CsRb2IrO4 (I-4m2)

The starting structure is a calculated one from the Alexandria database (agm004761162).

Structure relaxed by HSE06 in the program VASP. Also run on that structure: LAK (VASP). Relaxed separately: r2SCAN (VASP) and the machine-learned potential SevenNet-0.

Computing times, on virtual CPUs of a shared Intel Xeon server
Method | k-points | One run
HSE06 (VASP) | 3×3×3 | 12 min on 16 CPUs
r2SCAN (VASP) | 8×8×8 | 5 min on 16 CPUs
LAK (VASP) | 8×8×8 | 9.7 min on 4 CPUs
SCAN+rVV10 (VASP) | 8×8×8 | 13 min on 8 CPUs
PBE0 (VASP) | 5×5×5 | 78 min on 16 CPUs
SevenNet-0 | n/a | under 1 s on 1 CPU
One run is the wall time to compute the 8-atom cell from scratch, at fixed geometry with those k-points, plus any analysis of its bands, orbitals and charges, which differs between methods. Semilocal runs correct the energies, forces and stresses of HSE06 (VASP) for a coarse k-mesh, and a single run's time leaves them out.

Spin-orbit coupling is left out of the properties listed below, though the crystal holds Ir. The HSE06 k-mesh is coarse, which can put its gap about 0.05 eV off. Bulk CsRb2IrO4 was computed with parallel spins. At its relaxed geometry under PBEsol, the lower of two antiparallel starts ends within 15 meV per magnetic atom, so the true order is left open.

The crystal is tetragonal (I-4m2). Its primitive cell in extended XYZ format, in Å:
8
Lattice="-3.3099 3.3099 3.921 3.3099 -3.3099 3.921 3.3099 3.3099 -3.921" pbc="T T T"
O 1.309 2.001 1.961
O 1.309 4.619 1.961
O -1.309 4.619 1.961
O -1.309 2.001 1.961
Rb 0 0 3.921
Rb 3.31 0 1.961
Cs 0 0 0
Ir 0 3.31 1.961

Cs has 8 O at 3.09 Å; Ir has 4 O at 1.85 Å.

Band gap (eV): HSE06 gives 1.58, r2SCAN gives 0.36, LAK gives 0.41
Formation energy (eV/atom): HSE06 gives −1.157, r2SCAN gives −1.370, SevenNet-0 gives −1.200
Spin moment per atom (μB): HSE06 gives 0.25, r2SCAN gives 0.25, LAK gives 0.25
Volume per atom (Å³): HSE06 gives 21.48, r2SCAN gives 21.02, SevenNet-0 gives 22.32
Bulk modulus (GPa): SevenNet-0 gives 26
Harmonic-mean electron mass (m_e): r2SCAN gives 1.385

In HSE06 the valence edge is mainly O p and Ir d. PBE0 typically makes a semiconductor's gap 0.5 eV too wide. The hybrid PBE0 in the program VASP disagrees on the band gap, giving 2.32 eV.

At 0 K, SevenNet-0 finds it unstable, with imaginary vibration at the zone centre (down to 70i cm⁻¹).